Relaxed structures: KCuH3

In KCuH3, one K atom in 8 was replaced by Rb, Y or Ba. All runs used one cell of 40 atoms, in which the atoms and the lattice relaxed.

KCuH3 (I4/mcm), relaxed in r2SCAN+SOC:
{"group": "I4/mcm", "cell": {"a": 5.802, "c": 6.931}, "sites": [["Cu", "4d", 0, 0.5, 0], ["H", "4b", 0, 0.5, 0.25], ["H", "8h", 0.1895, 0.3105, 0], ["K", "4a", 0, 0, 0.25]]}

Rb substituting for K in KCuH3 (I4/mcm), 1 in 8, relaxed in r2SCAN:
{"group": "I422", "cell": {"a": 8.275, "c": 13.872}, "sites": [["Cu", "16k", 0.2397, 0.2418, 0.6257], ["H", "8g", 0.2404, 0.2404, 0.5], ["H", "8j", 0.2484, 0.2516, 0.25], ["H", "16k", 0.0534, 0.2451, 0.3712], ["H", "16k", 0.0712, 0.2583, 0.8735], ["K", "2b", 0, 0, 0.5], ["K", "4c", 0, 0.5, 0], ["K", "4d", 0, 0.5, 0.25], ["K", "4e", 0, 0, 0.2437], ["Rb", "2a", 0, 0, 0]]}

Rb substituting for K in KCuH3 (I4/mcm), 1 in 8, relaxed in PBEsol:
{"group": "I422", "cell": {"a": 8.038, "c": 13.931}, "sites": [["Cu", "16k", 0.2285, 0.2347, 0.626], ["H", "8g", 0.2349, 0.2349, 0.5], ["H", "8j", 0.2482, 0.2518, 0.25], ["H", "16k", 0.0364, 0.2388, 0.3706], ["H", "16k", 0.0719, 0.2617, 0.8753], ["K", "2b", 0, 0, 0.5], ["K", "4c", 0, 0.5, 0], ["K", "4d", 0, 0.5, 0.25], ["K", "4e", 0, 0, 0.2367], ["Rb", "2a", 0, 0, 0]]}

Rb substituting for K in KCuH3 (I4/mcm), 1 in 8, relaxed in r2SCAN+SOC:
{"group": "I422", "cell": {"a": 8.274, "c": 13.875}, "sites": [["Cu", "16k", 0.2396, 0.2418, 0.6257], ["H", "8g", 0.2405, 0.2405, 0.5], ["H", "8j", 0.2484, 0.2516, 0.25], ["H", "16k", 0.0533, 0.245, 0.3714], ["H", "16k", 0.0712, 0.2582, 0.8737], ["K", "2b", 0, 0, 0.5], ["K", "4c", 0, 0.5, 0], ["K", "4d", 0, 0.5, 0.25], ["K", "4e", 0, 0, 0.2436], ["Rb", "2a", 0, 0, 0]]}

Y substituting for K in KCuH3 (I4/mcm), 1 in 8, relaxed in r2SCAN (doubtful):
{"group": "I422", "cell": {"a": 8.016, "c": 14.011}, "sites": [["Cu", "16k", 0.2116, 0.2246, 0.1256], ["H", "8g", 0.2068, 0.2068, 0], ["H", "8j", 0.2456, 0.2544, 0.75], ["H", "16k", 0.0213, 0.2167, 0.8758], ["H", "16k", 0.0839, 0.257, 0.3838], ["K", "2b", 0, 0, 0.5], ["K", "4c", 0, 0.5, 0], ["K", "4d", 0, 0.5, 0.25], ["K", "4e", 0, 0, 0.2762], ["Y", "2a", 0, 0, 0]]}

Y substituting for K in KCuH3 (I4/mcm), 1 in 8, relaxed in PBEsol:
{"group": "I422", "cell": {"a": 7.92, "c": 13.93}, "sites": [["Cu", "16k", 0.2118, 0.226, 0.1253], ["H", "8g", 0.209, 0.209, 0], ["H", "8j", 0.2469, 0.2531, 0.75], ["H", "16k", 0.0187, 0.2176, 0.8771], ["H", "16k", 0.0788, 0.2563, 0.3827], ["K", "2b", 0, 0, 0.5], ["K", "4c", 0, 0.5, 0], ["K", "4d", 0, 0.5, 0.25], ["K", "4e", 0, 0, 0.2753], ["Y", "2a", 0, 0, 0]]}

Y substituting for K in KCuH3 (I4/mcm), 1 in 8, relaxed in r2SCAN+SOC:
{"group": "I422", "cell": {"a": 8.005, "c": 14.052}, "sites": [["Cu", "16k", 0.212, 0.2245, 0.1257], ["H", "8g", 0.2073, 0.2073, 0], ["H", "8j", 0.2445, 0.2555, 0.75], ["H", "16k", 0.0217, 0.2159, 0.8757], ["H", "16k", 0.0833, 0.2587, 0.383], ["K", "2b", 0, 0, 0.5], ["K", "4c", 0, 0.5, 0], ["K", "4d", 0, 0.5, 0.25], ["K", "4e", 0, 0, 0.2763], ["Y", "2a", 0, 0, 0]]}

Ba substituting for K in KCuH3 (I4/mcm), 1 in 8, relaxed in r2SCAN:
{"group": "I422", "cell": {"a": 8.155, "c": 14.141}, "sites": [["Ba", "2a", 0, 0, 0], ["Cu", "16k", 0.2483, 0.2494, 0.1258], ["H", "8g", 0.2467, 0.2467, 0], ["H", "8j", 0.2498, 0.2502, 0.75], ["H", "16k", 0.0572, 0.2452, 0.8747], ["H", "16k", 0.059, 0.2515, 0.3759], ["K", "2b", 0, 0, 0.5], ["K", "4c", 0, 0.5, 0], ["K", "4d", 0, 0.5, 0.25], ["K", "4e", 0, 0, 0.2565]]}

Ba substituting for K in KCuH3 (I4/mcm), 1 in 8, relaxed in PBEsol:
{"group": "I422", "cell": {"a": 7.959, "c": 14.147}, "sites": [["Ba", "2a", 0, 0, 0], ["Cu", "16k", 0.2497, 0.2502, 0.3742], ["H", "8g", 0.2479, 0.2479, 0], ["H", "8j", 0.2499, 0.2501, 0.75], ["H", "16k", 0.0509, 0.2507, 0.3754], ["H", "16k", 0.0513, 0.2465, 0.875], ["K", "2b", 0, 0, 0.5], ["K", "4c", 0, 0.5, 0], ["K", "4d", 0, 0.5, 0.25], ["K", "4e", 0, 0, 0.2546]]}

Ba substituting for K in KCuH3 (I4/mcm), 1 in 8, relaxed in r2SCAN+SOC:
{"group": "I422", "cell": {"a": 8.155, "c": 14.143}, "sites": [["Ba", "2a", 0, 0, 0], ["Cu", "16k", 0.2481, 0.2492, 0.1259], ["H", "8g", 0.2464, 0.2464, 0], ["H", "8j", 0.2498, 0.2502, 0.75], ["H", "16k", 0.057, 0.2452, 0.8743], ["H", "16k", 0.0592, 0.2515, 0.3757], ["K", "2b", 0, 0, 0.5], ["K", "4c", 0, 0.5, 0], ["K", "4d", 0, 0.5, 0.25], ["K", "4e", 0, 0, 0.2566]]}
